Monoclinic Sr2Mg2Ag2Si3Ge from first principles

This crystal was modelled from SrMgAuSi2 (I-4m2) by replacing 25% of the Si by Ge in an ordered pattern, then replacing Au by Ag.

Method
The DFT code relaxed the cell in r2SCAN, with the DFT code's soft PAW datasets, plane waves to 500 eV, Gaussian smearing of 0.1 eV. A copy was also relaxed with PBEsol and the machine-learned potential PET-MAD-S 1.6.

Computing times, on virtual CPUs of a shared AMD EPYC server
Method | k-points | One run
r2SCAN | 6×6×6 | 2.3 min on 1 CPU
PBEsol | 6×6×6 | 79 s on 1 CPU
r2SCAN (second run) | 6×6×6 | 88 s on 1 CPU
HSE03 | 6×6×6 | 65 s on 8 CPUs
PET-MAD-S 1.6 | n/a | under 1 s on 1 CPU
One run is the wall time to compute the 10-atom cell from scratch, at fixed geometry with those k-points, plus any analysis of its bands, orbitals and charges, which differs between methods.

The density of states is a broadened average over interpolated bands, and can be 20% or more from the value at the Fermi level itself.

Structure
The crystal is monoclinic (C2). Its primitive cell in POSCAR format:
Sr2Mg2Ag2Si3Ge
1.0
-4.3713 4.3964 0
-4.3726 -4.3977 0
2.1863 2.1988 5.5414
Mg Ge Si Sr Ag
2 1 3 2 2
Direct
0.7485 0.001 0.5005
0.2515 0.4995 0.5005
0 0.3931 0.7862
0.5 0.894 0.788
0.5 0.107 0.214
0 0.611 0.2219
0 0.0001 0.0001
0.5 0.4996 0.9993
0.7426 0.5039 0.4947
0.2574 0.9909 0.4947

Properties
Property | r2SCAN | PBEsol | PET-MAD-S 1.6
Formation energy (eV/atom) | −0.406 | −0.411 | −0.410
Volume per atom (Å³) | 21.31 | 20.70 | 21.37
Bulk modulus (GPa) | n/a | 66 | 60
Density of states at E_F (states/eV per atom) | 0.22 | 0.23 | n/a
Shear modulus (GPa) | n/a | 46 | 43
Debye temperature from elasticity (K) | n/a | 372 | 361
Highest phonon at Γ (cm⁻¹) | 406 | 409 | 403

It has no band gap in r2SCAN. It has none in HSE03 either.

Stability
At 0 K, r2SCAN finds no imaginary vibration at the zone centre.